Relaxed structures: MnNiSn

Films of MnNiSn with (110) faces were cut to different thicknesses. Each has the bulk's composition, and bare surfaces. The in-plane lattice was held at the bulk's, and all atoms relaxed.

MnNiSn (F-43m), spin-polarized, relaxed in r2SCAN:
{"group": "F-43m", "cell": {"a": 5.897}, "sites": [["Mn", "4a", 0, 0, 0], ["Ni", "4c", 0.25, 0.25, 0.25], ["Sn", "4b", 0, 0, 0.5]]}

MnNiSn (F-43m), spin-polarized, relaxed in r2SCAN+rVV10:
{"group": "F-43m", "cell": {"a": 5.87}, "sites": [["Mn", "4a", 0, 0, 0], ["Ni", "4c", 0.25, 0.25, 0.25], ["Sn", "4b", 0, 0, 0.5]]}

The (110) surface of MnNiSn (F-43m), 4.1 Å film, spin-polarized, relaxed in r2SCAN:
6
Lattice="5.8968 0 0 0 4.1697 0 0 0 15.0448" pbc="T T F"
Sn 5.854 2.085 6.407
Ni 4.428 0 6.64
Mn 2.986 2.085 6.559
Ni 1.479 2.085 8.404
Mn 0.037 0 8.486
Sn 2.906 0 8.638

The (110) surface of MnNiSn (F-43m), 4.1 Å film, spin-polarized, relaxed in PBEsol:
6
Lattice="5.7864 0 0 0 4.0916 0 0 0 15.0448" pbc="T T F"
Sn 5.782 2.046 6.346
Ni 4.3 0 6.603
Mn 2.937 2.046 6.673
Mn 0.044 0 8.372
Ni 1.407 2.046 8.442
Sn 2.889 0 8.698

The (110) surface of MnNiSn (F-43m), 4.1 Å film, spin-polarized, relaxed in r2SCAN+rVV10:
6
Lattice="5.8705 0 0 0 4.1511 0 0 0 15.0448" pbc="T T F"
Sn 5.836 2.076 6.405
Ni 4.408 0 6.636
Mn 2.966 2.076 6.554
Ni 1.472 2.076 8.409
Mn 0.03 0 8.491
Sn 2.9 0 8.64

The (110) surface of MnNiSn (F-43m), 6.1 Å film, spin-polarized, relaxed in r2SCAN:
9
Lattice="5.8968 0 0 0 4.1697 0 0 0 17.0896" pbc="T T F"
Sn 5.874 2.085 6.441
Ni 4.462 0 6.528
Mn 2.991 2.085 6.572
Sn 2.904 0 8.545
Mn 5.86 0 8.545
Ni 1.437 2.085 8.545
Mn 2.991 2.085 10.518
Ni 4.462 0 10.562
Sn 5.874 2.085 10.648

The (110) surface of MnNiSn (F-43m), 6.1 Å film, spin-polarized, relaxed in PBEsol:
9
Lattice="5.7864 0 0 0 4.0916 0 0 0 17.0896" pbc="T T F"
Sn 0.02 2.046 6.409
Ni 4.355 0 6.541
Mn 2.954 2.046 6.604
Sn 2.829 0 8.545
Mn 5.711 0 8.545
Ni 1.392 2.046 8.545
Ni 4.355 0 10.548
Mn 2.954 2.046 10.486
Sn 0.02 2.046 10.68

The (110) surface of MnNiSn (F-43m), 6.1 Å film, spin-polarized, relaxed in r2SCAN+rVV10:
9
Lattice="5.8705 0 0 0 4.1511 0 0 0 17.0896" pbc="T T F"
Sn 5.856 2.076 6.437
Ni 4.441 0 6.527
Mn 2.973 2.076 6.568
Sn 2.893 0 8.545
Mn 5.829 0 8.545
Ni 1.429 2.076 8.545
Mn 2.973 2.076 10.521
Ni 4.441 0 10.563
Sn 5.856 2.076 10.652

The (110) surface of MnNiSn (F-43m), 8.2 Å film, spin-polarized, relaxed in r2SCAN:
12
Lattice="5.8968 0 0 0 4.1697 0 0 0 19.1344" pbc="T T F"
Sn 5.864 2.085 6.413
Ni 4.472 0 6.525
Mn 3.02 2.085 6.572
Mn 5.867 0 8.545
Ni 1.44 2.085 8.465
Sn 2.925 0 8.572
Mn 2.918 2.085 10.589
Sn 5.874 2.085 10.562
Ni 4.388 0 10.669
Mn 0.072 0 12.562
Ni 1.523 2.085 12.609
Sn 2.915 0 12.722

The (110) surface of MnNiSn (F-43m), 8.2 Å film, spin-polarized, relaxed in PBEsol:
12
Lattice="5.7864 0 0 0 4.0916 0 0 0 19.1344" pbc="T T F"
Sn 5.786 2.046 6.42
Ni 4.354 0 6.547
Mn 2.974 2.046 6.617
Mn 5.748 0 8.526
Ni 1.417 2.046 8.491
Sn 2.867 0 8.593
Sn 5.76 2.046 10.541
Ni 4.31 0 10.643
Mn 2.854 2.046 10.608
Mn 0.081 0 12.518
Ni 1.46 2.046 12.587
Sn 2.893 0 12.715

The (110) surface of MnNiSn (F-43m), 8.2 Å film, spin-polarized, relaxed in r2SCAN+rVV10:
12
Lattice="5.8705 0 0 0 4.1511 0 0 0 19.1344" pbc="T T F"
Sn 5.843 2.076 6.417
Ni 4.45 0 6.528
Mn 3.002 2.076 6.573
Mn 5.839 0 8.548
Ni 1.433 2.076 8.47
Sn 2.914 0 8.574
Mn 2.904 2.076 10.586
Sn 5.849 2.076 10.56
Ni 4.369 0 10.664
Mn 0.067 0 12.562
Ni 1.515 2.076 12.606
Sn 2.908 0 12.718

The (110) surface of MnNiSn (F-43m), 10.2 Å film, spin-polarized, relaxed in r2SCAN:
15
Lattice="5.8968 0 0 0 4.1697 0 0 0 21.1792" pbc="T T F"
Sn 5.87 2.085 6.407
Ni 4.476 0 6.506
Mn 3.011 2.085 6.542
Sn 2.927 0 8.547
Mn 5.876 0 8.532
Ni 1.448 2.085 8.463
Ni 4.412 0 10.59
Mn 2.921 2.085 10.59
Sn 5.892 2.085 10.59
Sn 2.927 0 12.632
Mn 5.876 0 12.648
Ni 1.448 2.085 12.716
Mn 3.011 2.085 14.637
Ni 4.476 0 14.673
Sn 5.87 2.085 14.772

The (110) surface of MnNiSn (F-43m), 10.2 Å film, spin-polarized, relaxed in PBEsol:
15
Lattice="5.7864 0 0 0 4.0916 0 0 0 21.1792" pbc="T T F"
Sn 0.003 2.046 6.422
Ni 4.366 0 6.544
Mn 2.972 2.046 6.603
Mn 5.752 0 8.536
Ni 1.415 2.046 8.499
Sn 2.862 0 8.578
Ni 4.332 0 10.59
Sn 0.002 2.046 10.59
Mn 2.878 2.046 10.59
Sn 2.862 0 12.601
Mn 5.752 0 12.644
Ni 1.415 2.046 12.68
Ni 4.366 0 14.636
Mn 2.972 2.046 14.576
Sn 0.003 2.046 14.757

The (110) surface of MnNiSn (F-43m), 10.2 Å film, spin-polarized, relaxed in r2SCAN+rVV10:
15
Lattice="5.8705 0 0 0 4.1511 0 0 0 21.1792" pbc="T T F"
Sn 5.849 2.076 6.414
Ni 4.455 0 6.512
Mn 2.992 2.076 6.545
Mn 5.849 0 8.538
Ni 1.441 2.076 8.471
Sn 2.916 0 8.552
Ni 4.392 0 10.59
Mn 2.908 2.076 10.59
Sn 5.867 2.076 10.59
Sn 2.916 0 12.627
Mn 5.849 0 12.641
Ni 1.441 2.076 12.708
Mn 2.992 2.076 14.634
Ni 4.455 0 14.667
Sn 5.849 2.076 14.765
